Relaxed structures: InS

The amount of Sb in a sheet of InS was varied, by putting it in place of one S atom in cells of 36, 16 and 8 atoms. In each cell the atoms and the in-plane lattice relaxed.

Sb substituting for S in a sheet of InS, 5.56% Sb, spin-polarized, relaxed in PBE (GPAW):
36
Lattice="11.866 0 0 -5.933 10.2763 0 0 0 18.1589" pbc="T T F"
Sb 1.978 1.142 6.127
S 6.02 1.136 6.537
S 9.801 1.136 6.537
S -0.039 4.646 6.537
S 3.994 4.646 6.537
S -1.929 7.92 6.537
S 5.885 7.92 6.537
S 1.978 7.993 6.536
S 7.911 4.567 6.572
In -0.066 2.322 7.582
In 4.021 2.322 7.582
In -3.955 9.059 7.582
In 7.911 2.299 7.745
In -1.991 5.701 7.745
In 1.978 5.714 7.684
In 5.946 5.701 7.745
In 0.005 9.132 7.684
In 3.951 9.132 7.684
In -0.043 2.308 10.442
In 3.998 2.308 10.442
In -3.955 9.085 10.442
In 1.978 5.715 10.502
In 0.005 9.131 10.502
In 3.95 9.131 10.502
In 7.911 2.299 10.552
In -1.991 5.701 10.552
In 5.946 5.701 10.552
S 1.978 1.142 11.494
S 5.921 1.138 11.663
S 9.901 1.138 11.663
S 0.009 4.558 11.663
S 3.946 4.558 11.663
S 7.911 4.567 11.736
S -1.981 8.005 11.663
S 1.978 7.993 11.67
S 5.936 8.005 11.663

Sb substituting for S in a sheet of InS, 12.5% Sb, spin-polarized, relaxed in PBE (GPAW):
16
Lattice="7.9816 0 0 -3.9908 6.9122 0 0 0 18.1589" pbc="T T F"
Sb 1.995 1.152 6.066
S 5.986 1.148 6.604
S 0.003 4.61 6.604
S 3.987 4.61 6.604
In 0.012 2.297 7.669
In 3.979 2.297 7.669
In -1.995 5.774 7.669
In 1.995 5.76 7.715
In -0.019 2.315 10.513
In 4.01 2.315 10.513
In -1.995 5.738 10.513
In 1.995 5.76 10.528
S 1.995 1.152 11.602
S 5.986 1.149 11.668
S 0.003 4.61 11.668
S 3.988 4.61 11.668

Sb substituting for S in a sheet of InS, 25% Sb, relaxed in PBE (GPAW):
8
Lattice="-6.0946 3.5187 0 -1.8826 -3.2607 0 0 0 18.1589" pbc="T T F"
Sb -6.055 1.322 5.923
S -2.061 1.19 6.557
In -1.903 -1.075 7.698
In -3.966 2.29 7.81
In -1.969 -1.037 10.524
In -4.047 2.337 10.623
S -6.083 1.338 11.743
S -2.058 1.188 11.757
